Relaxed structures: Mg2Cd2HgTe5

Biaxial strain was applied to Mg2Cd2HgTe5 in the (100) plane. Positive strain is tensile. Indices refer to the conventional cell of the ordered crystal (Imm2). The atoms and the rest of the lattice relaxed, so that the only stress is the imposed one.

Mg2Cd2HgTe5 (Imm2), -1.6% biaxial strain in the (100) plane, relaxed in r2SCAN:
{"group": "Imm2", "cell": {"a": 4.698, "b": 22.726, "c": 6.387}, "sites": [["Cd", "4d", 0, 0.1998, 0.0028], ["Hg", "2a", 0, 0, 0.0037], ["Mg", "4d", 0, 0.4003, 0.0043], ["Te", "2b", 0, 0.5, 0.7535], ["Te", "4d", 0, 0.1003, 0.7392], ["Te", "4d", 0, 0.3015, 0.7501]]}

Mg2Cd2HgTe5 (Imm2), -1.6% biaxial strain in the (100) plane, relaxed in PBEsol:
{"group": "Imm2", "cell": {"a": 4.667, "b": 22.55, "c": 6.334}, "sites": [["Cd", "4d", 0, 0.2, 0.9971], ["Hg", "2a", 0, 0, 0.9959], ["Mg", "4d", 0, 0.4001, 0.9955], ["Te", "2b", 0, 0.5, 0.2482], ["Te", "4d", 0, 0.1003, 0.2586], ["Te", "4d", 0, 0.301, 0.2518]]}

Mg2Cd2HgTe5 (Imm2), -0.8% biaxial strain in the (100) plane, relaxed in r2SCAN:
{"group": "Imm2", "cell": {"a": 4.663, "b": 22.911, "c": 6.439}, "sites": [["Cd", "4d", 0, 0.1998, 0.0012], ["Hg", "2a", 0, 0, 0.0018], ["Mg", "4d", 0, 0.4003, 0.0026], ["Te", "2b", 0, 0.5, 0.7549], ["Te", "4d", 0, 0.1002, 0.7412], ["Te", "4d", 0, 0.3014, 0.7517]]}

Mg2Cd2HgTe5 (Imm2), -0.8% biaxial strain in the (100) plane, relaxed in PBEsol:
{"group": "Imm2", "cell": {"a": 4.631, "b": 22.734, "c": 6.386}, "sites": [["Cd", "4d", 0, 0.1999, 0.0013], ["Hg", "2a", 0, 0, 0.0022], ["Mg", "4d", 0, 0.4001, 0.0027], ["Te", "2b", 0, 0.5, 0.7532], ["Te", "4d", 0, 0.1002, 0.7435], ["Te", "4d", 0, 0.3008, 0.7499]]}

Mg2Cd2HgTe5 (Imm2), +0.8% biaxial strain in the (100) plane, relaxed in r2SCAN:
{"group": "Imm2", "cell": {"a": 4.596, "b": 23.28, "c": 6.543}, "sites": [["Cd", "4d", 0, 0.1998, 0.9983], ["Hg", "2a", 0, 0, 0.9983], ["Mg", "4d", 0, 0.4003, 0.9996], ["Te", "2b", 0, 0.5, 0.7573], ["Te", "4d", 0, 0.1002, 0.7448], ["Te", "4d", 0, 0.3012, 0.7545]]}

Mg2Cd2HgTe5 (Imm2), +0.8% biaxial strain in the (100) plane, relaxed in PBEsol:
{"group": "Imm2", "cell": {"a": 4.562, "b": 23.1, "c": 6.489}, "sites": [["Cd", "4d", 0, 0.1999, 0.9983], ["Hg", "2a", 0, 0, 0.9987], ["Mg", "4d", 0, 0.4, 0.9994], ["Te", "2b", 0, 0.5, 0.7556], ["Te", "4d", 0, 0.1002, 0.7473], ["Te", "4d", 0, 0.3006, 0.7528]]}

Mg2Cd2HgTe5 (Imm2), +1.6% biaxial strain in the (100) plane, relaxed in r2SCAN:
{"group": "Imm2", "cell": {"a": 4.565, "b": 23.465, "c": 6.595}, "sites": [["Cd", "4d", 0, 0.1998, 0.997], ["Hg", "2a", 0, 0, 0.9968], ["Mg", "4d", 0, 0.4003, 0.9983], ["Te", "2b", 0, 0.5, 0.7584], ["Te", "4d", 0, 0.1002, 0.7464], ["Te", "4d", 0, 0.3011, 0.7557]]}

Mg2Cd2HgTe5 (Imm2), +1.6% biaxial strain in the (100) plane, relaxed in PBEsol:
{"group": "Imm2", "cell": {"a": 4.53, "b": 23.284, "c": 6.54}, "sites": [["Cd", "4d", 0, 0.1999, 0.0031], ["Hg", "2a", 0, 0, 0.0029], ["Mg", "4d", 0, 0.4, 0.0019], ["Te", "2b", 0, 0.5, 0.2433], ["Te", "4d", 0, 0.1002, 0.251], ["Te", "4d", 0, 0.3004, 0.2459]]}

Mg2Cd2HgTe5 (Imm2), +1.6% biaxial strain in the (100) plane, other dimensions held, relaxed in r2SCAN:
{"group": "Imm2", "cell": {"a": 4.629, "b": 23.465, "c": 6.595}, "sites": [["Cd", "4d", 0, 0.1998, 0.9983], ["Hg", "2a", 0, 0, 0.9984], ["Mg", "4d", 0, 0.4002, 0.9995], ["Te", "2b", 0, 0.5, 0.7571], ["Te", "4d", 0, 0.1002, 0.7451], ["Te", "4d", 0, 0.3011, 0.7542]]}

Mg2Cd2HgTe5 (Imm2), +1.6% biaxial strain in the (100) plane, other dimensions held, relaxed in PBEsol:
{"group": "Imm2", "cell": {"a": 4.596, "b": 23.284, "c": 6.54}, "sites": [["Cd", "4d", 0, 0.1999, 0.0017], ["Hg", "2a", 0, 0, 0.0012], ["Mg", "4d", 0, 0.4, 0.0006], ["Te", "2b", 0, 0.5, 0.2449], ["Te", "4d", 0, 0.1002, 0.2522], ["Te", "4d", 0, 0.3004, 0.2475]]}
